Relaxed structures: Na2Mg2CTe

In Na2Mg2CTe, every Te atom was replaced by S or Se. Each began in the structure of Na2Mg2CTe, and the atoms and the lattice relaxed within its symmetry.

Na2Mg2CSe (Pmm2), held on the lattice of Na2Mg2CTe, relaxed in PBEsol (VASP):
{"group": "Pmm2", "cell": {"a": 4.163, "b": 4.719, "c": 7.329}, "sites": [["C", "1d", 0.5, 0.5, 0.3015], ["Mg", "1b", 0, 0.5, 0.2102], ["Mg", "1d", 0.5, 0.5, 0.5921], ["Na", "1a", 0, 0, 0.5051], ["Na", "1c", 0.5, 0, 0.0813], ["Se", "1b", 0, 0.5, 0.8097]]}
